In2Ga4As3NSb2 (P1)

In2Ga4As3NSb2 was modelled from InGa2As2Sb (Cm; itself made from GaAs by substitution) by replacing 25% of the As by N in an ordered pattern.

How was it computed?
The geometry is from r2SCAN (our DFT code, 500 eV cutoff). Single-point runs followed with the hybrid HSE12 (our DFT code). Values from PBEsol (our DFT code) follow a separate relaxation.

Computing times, on virtual CPUs of a shared AMD EPYC server
Method | k-points | One run
r2SCAN (our DFT code) | 5×5×5 | 4.4 min on 2 CPUs
r2SCAN (VASP) | 5×5×5 | not given
PBEsol (our DFT code) | 5×5×5 | 3.6 min on 1 CPU
HSE12 (our DFT code) | 3×3×3 | 1.8 min on 2 CPUs
HSE06 (our DFT code) | 5×5×5 | 2.7 min on 8 CPUs
One run is the wall time to compute the 12-atom cell from scratch, at fixed geometry with those k-points, plus any analysis of its bands, orbitals and charges, which differs between methods.

Spin-orbit coupling is left out of the properties listed below, though the crystal holds Sb. HSE12 is a refit of the screened hybrid HSE06, with more exact exchange.

Where are the atoms?
The crystal is triclinic (P1). Its primitive cell in fractional coordinates:
a, b, c = 7.02, 7.048, 7.078 Å; α, β, γ = 80.2°, 99.26°, 60.49°
Ga 0.6632 0.6124 0.9778
Ga 0.1829 0.1613 0.482
Ga 0.3739 0.3546 0.9925
Ga 0.8325 0.8479 0.5041
N 0.6086 0.3849 0.8913
As 0.1179 0.8828 0.3839
As 0.9548 0.6893 0.8706
As 0.4672 0.2087 0.3663
In 0.9402 0.0392 0.9892
In 0.5032 0.4845 0.5562
Sb 0.7971 0.5416 0.3667
Sb 0.3085 0.043 0.8694

In has 2 As at 2.63 to 2.70, 1 N at 2.24 to 2.27 and 1 Sb at 2.78 to 2.86 Å.

What does the calculation predict?
Property | Method and value
Band gap (eV) | HSE12 gives 0.16
Formation energy (eV/atom) | r2SCAN gives −0.258, PBEsol gives −0.137
Volume per atom (Å³) | r2SCAN gives 23.99, PBEsol gives 23.76

What is known of its stability?
Its r2SCAN energy of mixing from InGa2As2Sb and InGa2N2Sb in the Cm structure is +13 meV/atom.